Relaxed structures: SrMgZn2Ge2

The outermost plane of Zn on both faces of a (11-20) film of SrMgZn2Ge2 was replaced by Ag, Cd or In. The film has 24 atoms in its cell. They relaxed, at the in-plane lattice that an earlier step gave it.

A (11-20) film of SrMgZn2Ge2, about 9 Å thick (on the ordered crystal's own axes), relaxed in PBEsol:
24
Lattice="7.6121 0 0 0 7.4219 0 0 0 19.4276" pbc="T T F"
Ge 5.402 1.382 6.369
Sr 0 3.711 6.395
Ge 2.21 6.04 6.369
Zn 2.906 1.006 6.726
Zn 4.706 6.416 6.726
Mg 3.806 3.711 6.856
Sr 0 0 8.327
Ge 1.864 2.46 8.578
Ge 5.748 4.962 8.578
Zn 5.633 2.431 8.654
Zn 1.979 4.991 8.654
Mg 3.806 0 9.135
Mg 3.806 3.711 10.292
Zn 1.979 1.28 10.774
Ge 5.748 1.251 10.85
Zn 5.633 6.142 10.774
Ge 1.864 6.171 10.85
Sr 0 3.711 11.1
Mg 3.806 0 12.572
Zn 4.706 2.705 12.702
Zn 2.906 4.717 12.702
Sr 0 0 13.033
Ge 2.21 2.329 13.059
Ge 5.402 5.093 13.059

A (11-20) film of SrMgZn2Ge2, about 9 Å thick (on the ordered crystal's own axes), relaxed in r2SCAN:
24
Lattice="7.6121 0 0 0 7.4219 0 0 0 19.4276" pbc="T T F"
Ge 5.4 1.385 6.351
Sr 0 3.711 6.355
Ge 2.212 6.037 6.351
Zn 2.914 1.001 6.704
Zn 4.698 6.421 6.704
Mg 3.806 3.711 6.842
Sr 0 0 8.315
Zn 5.602 2.433 8.645
Ge 1.893 2.459 8.575
Zn 2.011 4.989 8.645
Ge 5.719 4.963 8.575
Mg 3.806 0 9.126
Mg 3.806 3.711 10.301
Zn 2.011 1.278 10.782
Zn 5.602 6.144 10.782
Ge 5.719 1.252 10.852
Ge 1.893 6.17 10.852
Sr 0 3.711 11.113
Mg 3.806 0 12.585
Zn 4.698 2.71 12.723
Zn 2.914 4.712 12.723
Sr 0 0 13.073
Ge 2.212 2.326 13.077
Ge 5.4 5.096 13.077

A (11-20) film of SrMgZn2Ge2, about 9 Å thick (on the ordered crystal's own axes), with Ag for the outermost Zn, relaxed in PBEsol:
24
Lattice="7.6121 0 0 0 7.4219 0 0 0 19.6899" pbc="T T F"
Ge 5.434 1.426 6.479
Sr 0 3.711 6.525
Ge 2.178 5.996 6.479
Ag 2.816 1.061 6.732
Ag 4.797 6.36 6.732
Mg 3.806 3.711 6.808
Sr 0 0 8.52
Ge 1.938 2.506 8.716
Ge 5.674 4.916 8.716
Zn 5.472 2.408 8.786
Zn 2.14 5.014 8.786
Mg 3.806 0 9.079
Mg 3.806 3.711 10.611
Zn 2.14 1.303 10.903
Zn 5.472 6.119 10.903
Ge 5.674 1.205 10.974
Ge 1.938 6.217 10.974
Sr 0 3.711 11.17
Mg 3.806 0 12.881
Ag 4.797 2.649 12.958
Ag 2.816 4.772 12.958
Sr 0 0 13.164
Ge 2.178 2.285 13.211
Ge 5.434 5.137 13.211

A (11-20) film of SrMgZn2Ge2, about 9 Å thick (on the ordered crystal's own axes), with Ag for the outermost Zn, relaxed in r2SCAN:
24
Lattice="7.6121 0 0 0 7.4219 0 0 0 19.6899" pbc="T T F"
Ge 5.423 1.449 6.461
Sr 0 3.711 6.49
Ge 2.189 5.973 6.461
Ag 2.791 1.057 6.69
Ag 4.821 6.365 6.69
Mg 3.806 3.711 6.799
Sr 0 0 8.506
Ge 1.957 2.51 8.72
Ge 5.655 4.912 8.72
Zn 5.438 2.41 8.784
Zn 2.174 5.012 8.784
Mg 3.806 0 9.046
Mg 3.806 3.711 10.644
Zn 2.174 1.301 10.906
Zn 5.438 6.121 10.906
Ge 5.655 1.201 10.97
Ge 1.957 6.221 10.97
Sr 0 3.711 11.184
Mg 3.806 0 12.891
Ag 4.821 2.654 13
Ag 2.791 4.768 13
Sr 0 0 13.2
Ge 2.189 2.262 13.229
Ge 5.423 5.16 13.229

A (11-20) film of SrMgZn2Ge2, about 9 Å thick (on the ordered crystal's own axes), with Cd for the outermost Zn, relaxed in PBEsol:
24
Lattice="7.6121 0 0 0 7.4219 0 0 0 19.6899" pbc="T T F"
Ge 5.484 1.477 6.433
Ge 2.128 5.945 6.433
Sr 0 3.711 6.514
Cd 2.764 1.07 6.608
Cd 4.848 6.352 6.608
Mg 3.806 3.711 6.97
Sr 0 0 8.471
Zn 5.585 2.402 8.781
Ge 1.837 2.521 8.757
Ge 5.775 4.9 8.757
Zn 2.028 5.02 8.781
Mg 3.806 0 9.195
Mg 3.806 3.711 10.495
Ge 5.775 1.189 10.933
Zn 2.028 1.309 10.908
Zn 5.585 6.113 10.908
Ge 1.837 6.232 10.933
Sr 0 3.711 11.219
Mg 3.806 0 12.72
Cd 4.848 2.641 13.082
Cd 2.764 4.781 13.082
Sr 0 0 13.176
Ge 2.128 2.234 13.257
Ge 5.484 5.188 13.257

A (11-20) film of SrMgZn2Ge2, about 9 Å thick (on the ordered crystal's own axes), with Cd for the outermost Zn, relaxed in r2SCAN:
24
Lattice="7.6121 0 0 0 7.4219 0 0 0 19.6899" pbc="T T F"
Ge 5.481 1.484 6.413
Ge 2.131 5.937 6.413
Sr 0 3.711 6.482
Cd 2.763 1.067 6.567
Cd 4.849 6.355 6.567
Mg 3.806 3.711 6.954
Sr 0 0 8.471
Zn 5.549 2.402 8.774
Ge 1.873 2.521 8.755
Ge 5.74 4.901 8.755
Zn 2.063 5.02 8.774
Mg 3.806 0 9.181
Mg 3.806 3.711 10.509
Ge 5.74 1.19 10.935
Zn 2.063 1.309 10.916
Zn 5.549 6.113 10.916
Ge 1.873 6.232 10.935
Sr 0 3.711 11.219
Mg 3.806 0 12.736
Cd 4.849 2.644 13.123
Cd 2.763 4.778 13.123
Sr 0 0 13.207
Ge 2.131 2.227 13.277
Ge 5.481 5.195 13.277

A (11-20) film of SrMgZn2Ge2, about 9 Å thick (on the ordered crystal's own axes), with In for the outermost Zn, relaxed in PBEsol:
24
Lattice="7.6121 0 0 0 7.4219 0 0 0 19.6899" pbc="T T F"
In 2.501 1.162 6.055
In 5.111 6.26 6.055
Ge 5.468 1.472 6.558
Sr 0 3.711 6.642
Mg 3.806 3.711 6.563
Ge 2.144 5.949 6.558
Mg 3.806 0 8.63
Sr 0 0 8.656
Ge 2.08 2.438 8.755
Zn 5.035 2.509 8.818
Zn 2.577 4.913 8.818
Ge 5.532 4.984 8.755
Zn 2.577 1.202 10.872
Ge 5.532 1.273 10.935
Ge 2.08 6.149 10.935
Zn 5.035 6.22 10.872
Sr 0 3.711 11.033
Mg 3.806 3.711 11.06
Sr 0 0 13.048
Mg 3.806 0 13.127
Ge 2.144 2.239 13.132
Ge 5.468 5.183 13.132
In 5.111 2.549 13.634
In 2.501 4.872 13.634

A (11-20) film of SrMgZn2Ge2, about 9 Å thick (on the ordered crystal's own axes), with In for the outermost Zn, relaxed in r2SCAN:
24
Lattice="7.6121 0 0 0 7.4219 0 0 0 19.6899" pbc="T T F"
In 2.501 1.162 6.007
In 5.111 6.26 6.007
Ge 5.45 1.468 6.553
Sr 0 3.711 6.556
Mg 3.806 3.711 6.567
Ge 2.163 5.954 6.553
Sr 0 0 8.643
Mg 3.806 0 8.601
Ge 2.075 2.438 8.746
Ge 5.537 4.984 8.746
Zn 5.033 2.511 8.825
Zn 2.579 4.911 8.825
Zn 2.579 1.2 10.865
Ge 5.537 1.273 10.944
Ge 2.075 6.149 10.944
Zn 5.033 6.222 10.865
Sr 0 3.711 11.047
Mg 3.806 3.711 11.089
Sr 0 0 13.133
Mg 3.806 0 13.122
Ge 2.163 2.243 13.137
Ge 5.45 5.179 13.137
In 5.111 2.549 13.683
In 2.501 4.873 13.683
